Relaxed structures: AgBC4N4

In AgBC4N4, one Ag atom in 4 was replaced by Na, Sc or Ir. All runs used one cell of 40 atoms, in which the atoms and the lattice relaxed.

Na substituting for Ag in AgBC4N4 (P-43m), 1 in 4, relaxed in HSE06:
{"group": "I-43m", "cell": {"a": 11.631}, "sites": [["Ag", "6b", 0, 0, 0.5], ["B", "8c", 0.2468, 0.2468, 0.2468], ["C", "8c", 0.1746, 0.1746, 0.8254], ["C", "24g", 0.1684, 0.1684, 0.3259], ["N", "8c", 0.1177, 0.1177, 0.8823], ["N", "24g", 0.112, 0.112, 0.3839], ["Na", "2a", 0, 0, 0]]}

Na substituting for Ag in AgBC4N4 (P-43m), 1 in 4, relaxed in PBEsol:
{"group": "I-43m", "cell": {"a": 11.478}, "sites": [["Ag", "6b", 0, 0, 0.5], ["B", "8c", 0.2441, 0.2441, 0.2441], ["C", "8c", 0.1764, 0.1764, 0.8236], ["C", "24g", 0.1651, 0.1651, 0.3248], ["N", "8c", 0.1182, 0.1182, 0.8818], ["N", "24g", 0.1082, 0.1082, 0.3857], ["Na", "2a", 0, 0, 0]]}

Na substituting for Ag in AgBC4N4 (P-43m), 1 in 4, relaxed in r2SCAN:
{"group": "I-43m", "cell": {"a": 11.558}, "sites": [["Ag", "6b", 0, 0, 0.5], ["B", "8c", 0.2463, 0.2463, 0.2463], ["C", "8c", 0.1746, 0.1746, 0.8254], ["C", "24g", 0.1675, 0.1675, 0.3261], ["N", "8c", 0.1172, 0.1172, 0.8828], ["N", "24g", 0.1107, 0.1107, 0.3849], ["Na", "2a", 0, 0, 0]]}

Sc substituting for Ag in AgBC4N4 (P-43m), 1 in 4, spin-polarized, relaxed in HSE06:
{"group": "I-43m", "cell": {"a": 11.507}, "sites": [["Ag", "6b", 0, 0, 0.5], ["B", "8c", 0.2455, 0.2455, 0.7545], ["C", "8c", 0.1664, 0.1664, 0.8336], ["C", "24g", 0.1672, 0.3258, 0.6742], ["N", "8c", 0.1083, 0.1083, 0.8917], ["N", "24g", 0.1114, 0.3842, 0.6158], ["Sc", "2a", 0, 0, 0]]}

Sc substituting for Ag in AgBC4N4 (P-43m), 1 in 4, spin-polarized, relaxed in PBEsol:
{"group": "I-43m", "cell": {"a": 11.348}, "sites": [["Ag", "6b", 0, 0, 0.5], ["B", "8c", 0.2474, 0.2474, 0.7526], ["C", "8c", 0.1675, 0.1675, 0.8325], ["C", "24g", 0.1678, 0.3285, 0.6715], ["N", "8c", 0.1077, 0.1077, 0.8923], ["N", "24g", 0.1098, 0.3879, 0.6121], ["Sc", "2a", 0, 0, 0]]}

Sc substituting for Ag in AgBC4N4 (P-43m), 1 in 4, spin-polarized, relaxed in r2SCAN:
{"group": "I-43m", "cell": {"a": 11.439}, "sites": [["Ag", "6b", 0, 0, 0.5], ["B", "8c", 0.2462, 0.2462, 0.7538], ["C", "8c", 0.1668, 0.1668, 0.8332], ["C", "24g", 0.1674, 0.327, 0.673], ["N", "8c", 0.1079, 0.1079, 0.8921], ["N", "24g", 0.1108, 0.3858, 0.6142], ["Sc", "2a", 0, 0, 0]]}

Ir substituting for Ag in AgBC4N4 (P-43m), 1 in 4, relaxed in PBEsol:
{"group": "C2", "cell": {"a": 15.179, "b": 11.937, "c": 9.377, "beta": 128.15}, "sites": [["Ag", "2a", 0, 0.0001, 0], ["Ag", "2a", 0, 0.5, 0], ["Ag", "2b", 0, 0.5, 0.5], ["B", "4c", 0.2389, 0.7611, 0.5157], ["B", "4c", 0.2389, 0.2389, 0.9622], ["C", "4c", 0.1572, 0.3136, 0.9742], ["C", "4c", 0.1572, 0.6863, 0.3402], ["C", "4c", 0.1696, 0.1695, 0.7801], ["C", "4c", 0.1696, 0.8304, 0.5592], ["C", "4c", 0.1764, 0.1763, 0.3288], ["C", "4c", 0.1764, 0.8236, 0.0239], ["C", "4c", 0.1863, 0.3428, 0.5033], ["C", "4c", 0.1863, 0.6571, 0.8693], ["Ir", "2b", 0, 0, 0.5], ["N", "4c", 0.101, 0.376, 0.9804], ["N", "4c", 0.1011, 0.6241, 0.2216], ["N", "4c", 0.1111, 0.111, 0.6554], ["N", "4c", 0.1111, 0.8889, 0.5669], ["N", "4c", 0.112, 0.112, 0.222], ["N", "4c", 0.1121, 0.8879, 0.0022], ["N", "4c", 0.124, 0.399, 0.5033], ["N", "4c", 0.124, 0.601, 0.7446]]}

Ir substituting for Ag in AgBC4N4 (P-43m), 1 in 4, relaxed in r2SCAN:
{"group": "C2", "cell": {"a": 15.207, "b": 12.142, "c": 9.158, "beta": 127.02}, "sites": [["Ag", "2a", 0, 0.4997, 0], ["Ag", "2b", 0, 0.4997, 0.5], ["Ag", "2b", 0, 0.9996, 0.5], ["B", "4c", 0.2377, 0.2373, 0.4563], ["B", "4c", 0.2378, 0.7618, 0.0191], ["C", "4c", 0.1563, 0.3104, 0.4707], ["C", "4c", 0.1564, 0.6888, 0.842], ["C", "4c", 0.1689, 0.1685, 0.2729], ["C", "4c", 0.169, 0.8306, 0.065], ["C", "4c", 0.1783, 0.1779, 0.8263], ["C", "4c", 0.1784, 0.8212, 0.5305], ["C", "4c", 0.1892, 0.3433, 0.0035], ["C", "4c", 0.1892, 0.656, 0.3749], ["Ir", "2a", 0, 0.9996, 0], ["N", "4c", 0.1006, 0.3709, 0.4776], ["N", "4c", 0.1006, 0.6284, 0.7235], ["N", "4c", 0.1106, 0.1102, 0.1511], ["N", "4c", 0.1106, 0.8889, 0.0702], ["N", "4c", 0.1147, 0.1144, 0.7233], ["N", "4c", 0.1148, 0.8848, 0.5063], ["N", "4c", 0.1287, 0.3991, 0.0058], ["N", "4c", 0.1288, 0.6002, 0.2516]]}
